Relaxed structures: Nb3Al

The amount of Ga in Nb3Al was varied, by putting it in place of one Al atom in cells of 32 and 16 atoms. In each cell the atoms and the lattice relaxed.

Nb3Al (Pm-3n), relaxed in r2SCAN-L (VASP):
{"group": "Pm-3n", "cell": {"a": 5.187}, "sites": [["Al", "2a", 0, 0, 0], ["Nb", "6c", 0, 0.5, 0.25]]}

Ga substituting for Al in Nb3Al (Pm-3n), 12.5% Ga, relaxed in r2SCAN (our DFT code) (doubtful: the cells may differ in a second way, such as a distortion that only some of them made, so their differences needn't come from the stated change):
{"group": "Im-3", "cell": {"a": 10.358}, "sites": [["Al", "6b", 0, 0, 0.5], ["Al", "8c", 0.25, 0.25, 0.25], ["Ga", "2a", 0, 0, 0], ["Nb", "24g", 0, 0.1263, 0.2499], ["Nb", "24g", 0, 0.3735, 0.2502]]}

Ga substituting for Al in Nb3Al (Pm-3n), 12.5% Ga, relaxed in PBEsol (our DFT code) (doubtful: the cells may differ in a second way, such as a distortion that only some of them made, so their differences needn't come from the stated change):
{"group": "Im-3", "cell": {"a": 10.281}, "sites": [["Al", "6b", 0, 0, 0.5], ["Al", "8c", 0.25, 0.25, 0.25], ["Ga", "2a", 0, 0, 0], ["Nb", "24g", 0, 0.1259, 0.2494], ["Nb", "24g", 0, 0.374, 0.2503]]}

Ga substituting for Al in Nb3Al (Pm-3n), 12.5% Ga, relaxed in r2SCAN-L (VASP) (doubtful: the cells may differ in a second way, such as a distortion that only some of them made, so their differences needn't come from the stated change):
{"group": "Im-3", "cell": {"a": 10.364}, "sites": [["Al", "6b", 0, 0, 0.5], ["Al", "8c", 0.25, 0.25, 0.25], ["Ga", "2a", 0, 0, 0], ["Nb", "24g", 0, 0.1259, 0.25], ["Nb", "24g", 0, 0.3739, 0.2502]]}

Ga substituting for Al in Nb3Al (Pm-3n), 12.5% Ga, relaxed in HSE06 (our DFT code) (doubtful: the cells may differ in a second way, such as a distortion that only some of them made, so their differences needn't come from the stated change):
{"group": "Im-3", "cell": {"a": 10.317}, "sites": [["Al", "6b", 0, 0, 0.5], ["Al", "8c", 0.25, 0.25, 0.25], ["Ga", "2a", 0, 0, 0], ["Nb", "24g", 0, 0.1277, 0.2502], ["Nb", "24g", 0, 0.3719, 0.2498]]}

Ga substituting for Al in Nb3Al (Pm-3n), 25% Ga, relaxed in r2SCAN (our DFT code) (doubtful: the cells may differ in a second way, such as a distortion that only some of them made, so their differences needn't come from the stated change):
{"group": "Fm-3", "cell": {"a": 10.356}, "sites": [["Al", "4b", 0, 0, 0.5], ["Al", "8c", 0.25, 0.25, 0.25], ["Ga", "4a", 0, 0, 0], ["Nb", "48h", 0, 0.1267, 0.25]]}

Ga substituting for Al in Nb3Al (Pm-3n), 25% Ga, relaxed in PBEsol (our DFT code) (doubtful: the cells may differ in a second way, such as a distortion that only some of them made, so their differences needn't come from the stated change):
{"group": "Fm-3", "cell": {"a": 10.277}, "sites": [["Al", "4b", 0, 0, 0.5], ["Al", "8c", 0.25, 0.25, 0.25], ["Ga", "4a", 0, 0, 0], ["Nb", "48h", 0, 0.1264, 0.2497]]}

Ga substituting for Al in Nb3Al (Pm-3n), 25% Ga, relaxed in r2SCAN-L (VASP) (doubtful: the cells may differ in a second way, such as a distortion that only some of them made, so their differences needn't come from the stated change):
{"group": "Fm-3", "cell": {"a": 10.364}, "sites": [["Al", "4b", 0, 0, 0.5], ["Al", "8c", 0.25, 0.25, 0.25], ["Ga", "4a", 0, 0, 0], ["Nb", "48h", 0, 0.1262, 0.2501]]}

Ga substituting for Al in Nb3Al (Pm-3n), 25% Ga, relaxed in HSE06 (our DFT code) (doubtful: the cells may differ in a second way, such as a distortion that only some of them made, so their differences needn't come from the stated change):
{"group": "Fm-3", "cell": {"a": 10.316}, "sites": [["Al", "4b", 0, 0, 0.5], ["Al", "8c", 0.25, 0.25, 0.25], ["Ga", "4a", 0, 0, 0], ["Nb", "48h", 0, 0.1279, 0.2501]]}
